Crystal record: Cs2SiH6 (Fm-3m)

The starting structure is a calculated one, made by putting other elements into a structure from the Materials Project or the Crystallography Open Database and relaxing it with the learned potential PET-OMat.

How was it computed?
The geometry is from HSE06 (VASP, 520 eV cutoff) under symmetry constraints. Values from r2SCAN (VASP) and the machine-learned potential PET-OMAD-S follow a separate relaxation.

Computing times, on virtual CPUs of a shared Intel Xeon server
Method | k-points | One run
HSE06 (VASP) | 3×3×3 | not given
r2SCAN (VASP) | 6×6×6 | not given
MS2 (GPAW) | 6×6×6 | 1.7 min on 2 CPUs
M08-SO (VASP) | 3×3×3 | not given
HSE06+BSE (VASP) | 5×5×5 | not given
PET-OMAD-S | n/a | under 1 s on 1 CPU
One run is the wall time to compute the 9-atom cell from scratch, at fixed geometry with those k-points, plus any analysis of its bands, orbitals and charges, which differs between methods. Semilocal runs correct the energies, forces and stresses of HSE06 (VASP) for a coarse k-mesh, and a single run's time leaves them out. The time of a method with +BSE in its name includes its semilocal bands and screening, but not the run whose gap it borrows.

The HSE06 k-mesh is coarse, which can put its gap about 0.05 eV off.

Where are the atoms?
The crystal is cubic (Fm-3m). Its primitive cell in extended XYZ format, in Å:
9
Lattice="4.2685 3.0183 3.0183 4.2685 3.0183 -3.0183 0 6.0366 0" pbc="T T T"
H 4.268 4.154 1.882
H 4.268 7.919 -1.882
H 4.268 4.154 -1.882
H 4.268 7.919 1.882
H 1.607 6.037 0
H 6.93 6.037 0
Si 0 0 0
Cs 2.134 3.018 0
Cs 6.403 9.055 0

What is known of its stability?
At 0 K, PBEsol in the program GPAW finds no imaginary vibration at the zone centre.

What does the calculation predict?
Property | HSE06 | r2SCAN | PET-OMAD-S
Band gap (eV) | 3.41 | 2.82 | n/a
Formation energy (eV/atom) | −0.230 | −0.284 | −0.250
Volume per atom (Å³) | 17.28 | 17.20 | 16.27
Bulk modulus (GPa) | n/a | n/a | 16
Harmonic-mean electron mass (m_e) | 0.432 | 0.439 | n/a

In HSE06 the gap is indirect; the conduction edge is mainly Si s and Cs s. M08-SO typically makes a semiconductor's gap 1.7 eV too wide. The hybrid M08-SO in the program VASP disagrees on the band gap, giving 5.08 eV. All-electron LDA in the program FLEUR disagrees on the band gap, giving 1.96 eV. Excitons were added by the Bethe-Salpeter equation (HSE06+BSE, in VASP), on r2SCAN bands moved rigidly to the gap of HSE06. In tests, such excitons' binding energies lay 10 to 90% above those of published calculations. The ions are held still. In a polar crystal their screening weakens the real binding, at times severalfold if it is well under 1 eV. The equation's k-mesh and limited bands can put its refractive index 5% off, or 10% near the absorption edge. HSE06's gap is often 1 to 3 eV too narrow in a wide-gap crystal, and about 1 eV in a thin film, which puts the excitons too low by as much, and an index up to 15% too high. In HSE06+BSE, the lowest direct exciton's binding energy is 0.78 eV and the mean refractive index at 589 nm is 1.95. The binding energy counts from the smallest direct gap, and that exciton is dark or weak.